Crystal record: BeCdZnSe3 (Imm2)

BeCdZnSe3 was modelled from MgCdZnSe3 (Imm2; itself made from ZnSe by substitution) by replacing Mg by Be.

PBEsol: plane-wave DFT (VASP), gave the structure
HSE06: hybrid DFT (VASP), at the PBEsol geometry
PET-OMAD-S: machine-learned potential, relaxed for itself
HLE17: meta-GGA DFT (VASP), at the PBEsol geometry

Computing times, on virtual CPUs of a shared Intel Xeon server
Method | k-points | One run
PBEsol (VASP) | 6×6×6 | 47 s on 1 CPU
HLE17 (VASP) | 6×6×6 | 4.6 min on 1 CPU
M06-SX (VASP) | 4×4×4 | 3.1 min on 16 CPUs
HSE06 (VASP) | 4×4×4 | 2 min on 16 CPUs
PET-OMAD-S | n/a | under 1 s on 1 CPU
One run is the wall time to compute the 6-atom cell from scratch, at fixed geometry with those k-points, plus any analysis of its bands, orbitals and charges, which differs between methods.

HLE17 is the meta-GGA TPSS with its exchange raised by a quarter and its correlation halved, for band gaps.

The crystal is orthorhombic (Imm2). Its primitive cell in JSON:
{"lattice_angstrom": [[0.0, -3.927, 0.0], [-3.926, 0.0, 0.0], [1.963, -1.9635, -8.6403]], "species": ["Be", "Zn", "Se", "Se", "Se", "Cd"], "fractional": [[0.3285, 0.6715, 0.343], [0.6765, 0.3235, 0.647], [0.3955, 0.1045, 0.209], [0.7603, 0.7397, 0.4795], [0.0941, 0.4059, 0.8118], [0.9951, 0.0049, 0.0098]]}

Be has 4 Se at 2.28 to 2.29 Å; Zn has 4 Se at 2.43 to 2.44 Å; Cd has 4 Se at 2.60 to 2.61 Å.

Property | Method and value
Band gap (eV) | PBEsol gives 1.36, HSE06 gives 2.52, HLE17 gives 2.37
Formation energy (eV/atom) | PBEsol gives −0.625, PET-OMAD-S gives −0.638
Volume per atom (Å³) | PBEsol gives 22.20, PET-OMAD-S gives 22.14
Mean static permittivity | PBEsol gives 10.1
Bulk modulus (GPa) | PBEsol gives 64, PET-OMAD-S gives 62
Harmonic-mean electron mass (m_e) | PBEsol gives 0.124, HLE17 gives 0.190
Harmonic-mean hole mass (m_e) | PBEsol gives 0.26, HLE17 gives 0.42

In PBEsol the gap is direct; the valence edge is mainly Se p; the conduction edge is mainly Se s and Cd s.

At 0 K, PBEsol finds no imaginary vibration at the zone centre.